Relaxed structures: BaAuZn2Ge

In BaAuZn2Ge, every Ge atom was replaced by Si, Ga or Pb. Each began in the structure of BaAuZn2Ge, and the atoms and the lattice relaxed within its symmetry.

BaAuZn2Ge (I4mm), relaxed in PBEsol:
{"group": "I4mm", "cell": {"a": 4.414, "c": 10.931}, "sites": [["Au", "2a", 0, 0, 0.6236], ["Ba", "2a", 0, 0, 0.9983], ["Ge", "2a", 0, 0, 0.381], ["Zn", "4b", 0, 0.5, 0.2558]]}

BaAuZn2Ge (I4mm), relaxed in HSE06:
{"group": "I4mm", "cell": {"a": 4.462, "c": 11.249}, "sites": [["Au", "2a", 0, 0, 0.6219], ["Ba", "2a", 0, 0, 0.9988], ["Ge", "2a", 0, 0, 0.3814], ["Zn", "4b", 0, 0.5, 0.2562]]}

BaAuZn2Si (I4mm), relaxed in PBEsol:
{"group": "I4mm", "cell": {"a": 4.38, "c": 10.79}, "sites": [["Au", "2a", 0, 0, 0.6178], ["Ba", "2a", 0, 0, 0.9991], ["Si", "2a", 0, 0, 0.3807], ["Zn", "4b", 0, 0.5, 0.2585]]}

BaAuZn2Pb (I4mm), relaxed in PBEsol:
{"group": "I4mm", "cell": {"a": 4.678, "c": 11.085}, "sites": [["Au", "2a", 0, 0, 0.6415], ["Ba", "2a", 0, 0, 0.0029], ["Pb", "2a", 0, 0, 0.3837], ["Zn", "4b", 0, 0.5, 0.2432]]}

BaAuZn2Pb (I4mm), relaxed in HSE06:
{"group": "I4mm", "cell": {"a": 4.726, "c": 11.382}, "sites": [["Au", "2a", 0, 0, 0.6399], ["Ba", "2a", 0, 0, 0.0031], ["Pb", "2a", 0, 0, 0.3835], ["Zn", "4b", 0, 0.5, 0.244]]}

BaAuZn2Pb (I4mm), held on the lattice of BaAuZn2Ge, relaxed in r2SCAN:
{"group": "I4mm", "cell": {"a": 4.443, "c": 11.134}, "sites": [["Au", "2a", 0, 0, 0.6342], ["Ba", "2a", 0, 0, 0.0051], ["Pb", "2a", 0, 0, 0.3827], ["Zn", "4b", 0, 0.5, 0.2462]]}

BaAuZn2Pb (I4mm), held on the lattice of BaAuZn2Ge, relaxed in PBEsol:
{"group": "I4mm", "cell": {"a": 4.414, "c": 10.931}, "sites": [["Au", "2a", 0, 0, 0.6342], ["Ba", "2a", 0, 0, 0.0048], ["Pb", "2a", 0, 0, 0.3837], ["Zn", "4b", 0, 0.5, 0.2459]]}
